Relaxed structures: Ga5P2As3

Films of Ga5P2As3 with (11-20) faces were cut to different thicknesses. Each has the bulk's composition, and bare surfaces. Indices refer to the conventional cell of the ordered crystal (R3m). On the cubic axes of the simpler crystal in which P and As aren't told apart, (11-20) is of the type {110}. The in-plane lattice was held at the bulk's, and all atoms relaxed.

Ga5P2As3 (R3m), relaxed in PBE (Quantum ESPRESSO):
{"group": "R3m", "cell": {"a": 3.996, "c": 48.94}, "sites": [["As", "3a", 0, 0, 0.25], ["As", "3a", 0, 0, 0.6515], ["As", "3a", 0, 0, 0.8484], ["Ga", "3a", 0, 0, 0.0024], ["Ga", "3a", 0, 0, 0.1993], ["Ga", "3a", 0, 0, 0.4], ["Ga", "3a", 0, 0, 0.6008], ["Ga", "3a", 0, 0, 0.7976], ["P", "3a", 0, 0, 0.0512], ["P", "3a", 0, 0, 0.4489]]}

The (11-20) surface of Ga5P2As3 (R3m), 4.0 Å film, relaxed in PBE (Quantum ESPRESSO):
20
Lattice="16.4757 -0.0001 0 -0.9692 6.8535 0 0 0 14.9974" pbc="T T F"
As 4.016 1.556 6.188
As 6.942 4.379 6.2
As 0.126 5.594 6.195
P 10.828 0.242 6.394
P 13.706 2.881 6.39
Ga 6.167 2.25 7.18
Ga 15.809 3.507 7.24
Ga 9.095 5.021 7.206
Ga 2.275 6.287 7.192
Ga 12.93 0.836 7.252
Ga 12.446 4.263 7.745
Ga 16.294 0.08 7.758
Ga 9.58 1.594 7.792
Ga 2.76 2.861 7.805
Ga 5.682 5.676 7.817
P 10.343 3.669 8.604
P 13.221 6.308 8.608
As 7.427 0.953 8.797
As 0.611 2.167 8.803
As 3.532 4.983 8.809

The (11-20) surface of Ga5P2As3 (R3m), 6.0 Å film, relaxed in PBE (Quantum ESPRESSO):
30
Lattice="16.4757 -0.0001 0 -0.9692 6.8535 0 0 0 16.9949" pbc="T T F"
As 3.856 1.741 6.211
As 6.84 4.514 6.213
As -0.092 5.83 6.219
P 10.717 0.351 6.361
P 13.504 3.06 6.364
Ga 6.194 2.219 6.816
Ga 15.751 3.545 6.85
Ga 2.25 6.3 6.823
Ga 12.942 0.839 6.918
Ga 9.156 4.981 6.893
As 7.457 0.904 8.497
Ga 9.944 1.24 8.497
As 0.581 2.226 8.497
Ga 3.081 2.521 8.497
P 10.338 3.647 8.497
Ga 12.73 3.959 8.497
As 3.536 4.986 8.497
Ga 6.041 5.29 8.497
P 13.184 6.353 8.497
Ga -0.89 6.627 8.497
Ga 12.942 0.839 10.077
Ga 15.751 3.545 10.145
Ga 9.156 4.981 10.102
Ga 6.194 2.219 10.179
Ga 2.25 6.3 10.172
P 10.717 0.351 10.634
P 13.504 3.06 10.631
As 3.856 1.741 10.784
As 6.84 4.514 10.782
As -0.092 5.83 10.776

The (11-20) surface of Ga5P2As3 (R3m), 8.0 Å film, relaxed in PBE (Quantum ESPRESSO):
40
Lattice="16.4757 -0.0001 0 -0.9692 6.8535 0 0 0 18.9923" pbc="T T F"
As 3.856 1.745 6.157
As 6.86 4.512 6.166
As -0.105 5.825 6.167
P 10.714 0.351 6.392
P 13.5 3.052 6.387
Ga 6.152 2.273 6.895
Ga 15.72 3.589 6.945
Ga 2.196 6.353 6.892
Ga 12.906 0.867 7.049
Ga 9.12 5.013 7.012
Ga 3.006 2.612 8.344
Ga 5.948 5.385 8.327
Ga 9.864 1.31 8.416
Ga 12.684 4.015 8.423
Ga 15.523 6.704 8.353
As 0.539 2.272 8.545
As 3.481 5.046 8.526
As 7.397 0.962 8.55
P 10.306 3.688 8.563
P 13.151 6.388 8.56
P 10.791 0.262 10.429
P 13.636 2.961 10.432
As 6.912 4.389 10.442
As 0.055 5.699 10.447
As 3.966 1.62 10.466
Ga 13.168 0.589 10.569
Ga 16.008 3.277 10.639
Ga 9.38 4.736 10.577
Ga 2.522 6.039 10.649
Ga 6.432 1.958 10.665
Ga 12.422 4.293 11.943
Ga 16.205 0.162 12.047
Ga 9.604 1.586 11.981
Ga 2.681 2.926 12.1
Ga 5.667 5.699 12.097
P 10.229 3.778 12.6
P 13.015 6.478 12.606
As 7.344 1.085 12.826
As 0.38 2.398 12.826
As 3.371 5.172 12.836
